Relaxed structures: Ti

In pure Ti, a fraction x of the Ti atoms was replaced by Nb. Every composition used one cell of 6 atoms, and the atoms and the lattice relaxed.

Ti (P6/mmm), relaxed in MS-PBEl (VASP):
{"group": "P6/mmm", "cell": {"a": 4.583, "c": 2.829}, "sites": [["Ti", "1a", 0, 0, 0], ["Ti", "2d", "1/3", "2/3", 0.5]]}

Ti (P6/mmm), relaxed in vdW-DF-cx (SIESTA):
{"group": "P6/mmm", "cell": {"a": 4.533, "c": 2.8}, "sites": [["Ti", "1a", 0, 0, 0], ["Ti", "2d", "1/3", "2/3", 0.5]]}

Ti5Nb (P6/mmm), relaxed in LDA (VASP):
{"group": "P6/mmm", "cell": {"a": 4.508, "c": 5.495}, "sites": [["Nb", "1a", 0, 0, 0], ["Ti", "1b", 0, 0, 0.5], ["Ti", "4h", "1/3", "2/3", 0.2475]]}

Ti5Nb (P6/mmm), relaxed in HSE06 (our DFT code):
{"group": "P6/mmm", "cell": {"a": 4.602, "c": 5.611}, "sites": [["Nb", "1a", 0, 0, 0], ["Ti", "1b", 0, 0, 0.5], ["Ti", "4h", "1/3", "2/3", 0.2466]]}

Ti5Nb (P6/mmm), relaxed in HISS (our DFT code):
{"group": "P6/mmm", "cell": {"a": 4.598, "c": 5.603}, "sites": [["Nb", "1a", 0, 0, 0], ["Ti", "1b", 0, 0, 0.5], ["Ti", "4h", "1/3", "2/3", 0.2471]]}

TiNb2 (P63/mmc), unstable to distortion according to a learned potential, relaxed in r2SCAN (our DFT code):
{"group": "P6_3/mmc", "cell": {"a": 4.805, "c": 5.353}, "sites": [["Nb", "2a", 0, 0, 0], ["Nb", "2d", "1/3", "2/3", 0.75], ["Ti", "2c", "1/3", "2/3", 0.25]]}

TiNb2 (P63/mmc), unstable to distortion according to a learned potential, relaxed in PBEsol (our DFT code):
{"group": "P6_3/mmc", "cell": {"a": 4.749, "c": 5.316}, "sites": [["Nb", "2a", 0, 0, 0], ["Nb", "2d", "1/3", "2/3", 0.75], ["Ti", "2c", "1/3", "2/3", 0.25]]}

TiNb2 (P63/mmc), unstable to distortion according to a learned potential, relaxed in LDA (VASP):
{"group": "P6_3/mmc", "cell": {"a": 4.71, "c": 5.263}, "sites": [["Nb", "2a", 0, 0, 0], ["Nb", "2d", "1/3", "2/3", 0.75], ["Ti", "2c", "1/3", "2/3", 0.25]]}

TiNb2 (P63/mmc), unstable to distortion according to a learned potential, relaxed in MS-PBEl (VASP):
{"group": "P6_3/mmc", "cell": {"a": 4.789, "c": 5.361}, "sites": [["Nb", "2a", 0, 0, 0], ["Nb", "2d", "1/3", "2/3", 0.75], ["Ti", "2c", "1/3", "2/3", 0.25]]}

TiNb2 (P63/mmc), unstable to distortion according to a learned potential, relaxed in SCAN (VASP):
{"group": "P6_3/mmc", "cell": {"a": 4.792, "c": 5.331}, "sites": [["Nb", "2a", 0, 0, 0], ["Nb", "2d", "1/3", "2/3", 0.75], ["Ti", "2c", "1/3", "2/3", 0.25]]}

TiNb2 (P63/mmc), unstable to distortion according to a learned potential, relaxed in HSE06 (our DFT code):
{"group": "P6_3/mmc", "cell": {"a": 4.819, "c": 5.307}, "sites": [["Nb", "2a", 0, 0, 0], ["Nb", "2d", "1/3", "2/3", 0.75], ["Ti", "2c", "1/3", "2/3", 0.25]]}

TiNb2 (P63/mmc), unstable to distortion according to a learned potential, relaxed in HISS (our DFT code):
{"group": "P6_3/mmc", "cell": {"a": 4.835, "c": 5.295}, "sites": [["Nb", "2a", 0, 0, 0], ["Nb", "2d", "1/3", "2/3", 0.75], ["Ti", "2c", "1/3", "2/3", 0.25]]}

TiNb2 (P63/mmc), unstable to distortion according to a learned potential, relaxed in vdW-DF-cx (SIESTA):
{"group": "P6_3/mmc", "cell": {"a": 4.76, "c": 5.333}, "sites": [["Nb", "2a", 0, 0, 0], ["Nb", "2d", "1/3", "2/3", 0.75], ["Ti", "2c", "1/3", "2/3", 0.25]]}

TiNb5 (P-6m2), unstable to distortion according to a learned potential, relaxed in PBEsol (our DFT code):
{"group": "P-6m2", "cell": {"a": 4.787, "c": 5.321}, "sites": [["Nb", "1c", "1/3", "2/3", 0], ["Nb", "1d", "1/3", "2/3", 0.5], ["Nb", "1e", "2/3", "1/3", 0], ["Nb", "2g", 0, 0, 0.2516], ["Ti", "1f", "2/3", "1/3", 0.5]]}

TiNb5 (P-6m2), unstable to distortion according to a learned potential, relaxed in LDA (VASP):
{"group": "P-6m2", "cell": {"a": 4.751, "c": 5.273}, "sites": [["Nb", "1c", "1/3", "2/3", 0], ["Nb", "1d", "1/3", "2/3", 0.5], ["Nb", "1e", "2/3", "1/3", 0], ["Nb", "2g", 0, 0, 0.2517], ["Ti", "1f", "2/3", "1/3", 0.5]]}

TiNb5 (P-6m2), unstable to distortion according to a learned potential, relaxed in HSE06 (our DFT code):
{"group": "P-6m2", "cell": {"a": 4.836, "c": 5.346}, "sites": [["Nb", "1c", "1/3", "2/3", 0], ["Nb", "1d", "1/3", "2/3", 0.5], ["Nb", "1e", "2/3", "1/3", 0], ["Nb", "2g", 0, 0, 0.251], ["Ti", "1f", "2/3", "1/3", 0.5]]}

TiNb5 (P-6m2), unstable to distortion according to a learned potential, relaxed in HISS (our DFT code):
{"group": "P-6m2", "cell": {"a": 4.854, "c": 5.338}, "sites": [["Nb", "1c", "1/3", "2/3", 0], ["Nb", "1d", "1/3", "2/3", 0.5], ["Nb", "1e", "2/3", "1/3", 0], ["Nb", "2g", 0, 0, 0.2511], ["Ti", "1f", "2/3", "1/3", 0.5]]}

Nb (P6/mmm), relaxed in LDA (VASP):
{"group": "P6/mmm", "cell": {"a": 4.8, "c": 2.625}, "sites": [["Nb", "1a", 0, 0, 0], ["Nb", "2d", "1/3", "2/3", 0.5]]}

Nb (P6/mmm), relaxed in MS-PBEl (VASP):
{"group": "P6/mmm", "cell": {"a": 4.864, "c": 2.666}, "sites": [["Nb", "1a", 0, 0, 0], ["Nb", "2d", "1/3", "2/3", 0.5]]}

Nb (P6/mmm), relaxed in HISS (our DFT code):
{"group": "P6/mmm", "cell": {"a": 4.88, "c": 2.663}, "sites": [["Nb", "1a", 0, 0, 0], ["Nb", "2d", "1/3", "2/3", 0.5]]}

Nb (P6/mmm), relaxed in vdW-DF-cx (SIESTA):
{"group": "P6/mmm", "cell": {"a": 4.842, "c": 2.657}, "sites": [["Nb", "1a", 0, 0, 0], ["Nb", "2d", "1/3", "2/3", 0.5]]}
